MnPt2Sn (Fm-3m)

This crystal was built from MnPd2Sn (Fm-3m) by replacing Pd by Pt.

How was it computed?
The geometry is from r2SCAN (VASP, 500 eV cutoff) under symmetry constraints. Single-point runs followed with optB86b-vdW+SOC (VASP). Values from PBEsol (VASP) follow a separate relaxation.

Computing times, on virtual CPUs of a shared Intel Xeon server
Method | k-points | One run
r2SCAN (VASP) | 10×10×10 | not given
PBEsol (VASP) | 10×10×10 | not given
optB86b-vdW+SOC (VASP) | 10×10×10 | not given
MS2 (GPAW) | 10×10×10 | 3.7 min on 2 CPUs
OFR2 (VASP) | 10×10×10 | not given
RPA@PBEsol (VASP) | n/a | not given
PBEsol+DMFT (w2dynamics) | 16×16×16 | not given
One run is the wall time to compute the 4-atom cell from scratch, at fixed geometry with those k-points, plus any analysis of its bands, orbitals and charges, which differs between methods. The RPA's time for a cell covers about twenty starts of its program, on the primitive cell and several k-meshes, which count as one run. DMFT's k-points and times are for primitive cells, which can have fewer atoms, and one run covers its bands and all the iterations of its loop.

A machine-learned potential finds that this structure, once disturbed, distorts and gains at least 54 meV per atom. The formation energy's elemental references include antiferromagnetic fcc Mn. The density of states is a broadened average over interpolated bands, and can be 20% or more from the value at the Fermi level itself. Bulk MnPt2Sn was computed with parallel spins. At its relaxed geometry under PBEsol, the lower of two antiparallel starts ends about 25 meV per magnetic atom higher, and no other order was tried.

Where are the atoms?
data_MnPt2Sn
_symmetry_space_group_name_H-M 'Fm-3m'
_symmetry_Int_Tables_number 225
_cell_length_a 6.421
_cell_length_b 6.421
_cell_length_c 6.421
_cell_angle_alpha 90
_cell_angle_beta 90
_cell_angle_gamma 90
loop_
_atom_site_label
_atom_site_fract_x
_atom_site_fract_y
_atom_site_fract_z
Mn1 0 0 0
Pt1 0.25 0.25 0.25
Sn1 0 0 0.5

What is known of its stability?
At 0 K, r2SCAN finds it unstable against strain. The RPA's numerical error is about 5 meV per atom in a crystal with a clear gap and 15 in one without (40 in a magnetic metal), or at times three times that, so it doesn't resolve smaller differences. Its formation energies count from magnetic elements whose own energies can be 0.1 to 0.2 eV per atom off. In RPA@PBEsol (VASP), at the r2SCAN geometry and so with some strain energy, this crystal's formation energy from the elements is −0.508 eV/atom.

What does the calculation predict?
Property | Method and value
Formation energy (eV/atom) | r2SCAN gives −0.508, PBEsol gives −0.317
Spin moment per atom (μB) | r2SCAN gives 1.09, PBEsol gives 1.01, optB86b-vdW+SOC gives 1.01
Volume per atom (Å³) | r2SCAN gives 16.54, PBEsol gives 16.07
Density of states at E_F (states/eV per atom) | r2SCAN gives 0.40, PBEsol gives 0.52, optB86b-vdW+SOC gives 0.54

It has no band gap in r2SCAN. Dynamical mean-field theory (PBEsol+DMFT in w2dynamics; U = 6 eV and J = 0.76 eV on Mn d) describes the paramagnet at 600 K. Such results depend on U and J. The paramagnet is a bad metal, in which d electrons of Mn scatter too strongly to form quasiparticles, so it has no mass enhancement. It has unscreened d moments of up to 3.9 μB.